Computed properties of Pd10MgZn (C2/m)

Pd10MgZn was built from Pd5Zn (C2/m) by replacing 50% of the Zn by Hg in an ordered pattern, then replacing Hg by Mg.

How was it computed?
r2SCAN: meta-GGA DFT, gave the structure
HSE06: hybrid DFT, relaxed for itself
PBEsol: plane-wave DFT, relaxed for itself
MACE-MPA-0: machine-learned potential, relaxed for itself

Computing times, on virtual CPUs of a shared Intel Xeon server
Method | k-points | One run
r2SCAN | 7×5×5 | 3 min on 1 CPU
PBEsol | 7×5×5 | 1.9 min on 1 CPU
r2SCAN+SOC | 7×5×5 | 2.7 min on 4 CPUs
HSE06 | 7×5×5 | 3.2 min on 8 CPUs
HISS | 7×5×5 | 2.8 min on 8 CPUs
MACE-MPA-0 | n/a | under 1 s on 1 CPU
One run is the wall time to compute the 12-atom cell from scratch, at fixed geometry with those k-points, plus any analysis of its bands, orbitals and charges, which differs between methods.

HSE06 tends to make a metal's bands too wide and its moments too large, so a GGA is often nearer to measurement. The density of states is a broadened average over interpolated bands, and can be 20% or more from the value at the Fermi level itself.

Where are the atoms?
The crystal is monoclinic, C2/m (No. 12), with a = 9.123 Å, b = 8.293 Å, c = 4.783 Å, β = 99.8°. Its sites are Mg 2b (0, 1/2, 0); Zn 2c (0, 0, 1/2); Pd 4i (0.249, 0, 0.254), 8j (0.252, 0.334, 0.250), 4g (0, 0.164, 0), 4h (0, 0.332, 1/2).

What does the calculation predict?
Property | r2SCAN | HSE06 | PBEsol | MACE-MPA-0
Formation energy (eV/atom) | −0.289 | −0.373 | −0.275 | −0.280
Volume per atom (Å³) | 14.86 | 14.93 | 14.54 | 15.45
Bulk modulus (GPa) | n/a | n/a | 180 | 136
Density of states within 0.4 eV of E_F (states/eV per atom) | 1.06 | 0.78 | 1.10 | n/a
Shear modulus (GPa) | n/a | n/a | 58 | 43
Debye temperature from elasticity (K) | n/a | n/a | 314 | 276
Highest phonon at Γ (cm⁻¹) | 259 | n/a | 273 | 243

It has no band gap in r2SCAN, and the states at the Fermi level are mainly Pd d. It has none in HSE06 or HISS either.

What is known of its stability?
At 0 K, r2SCAN finds no imaginary vibration at the zone centre.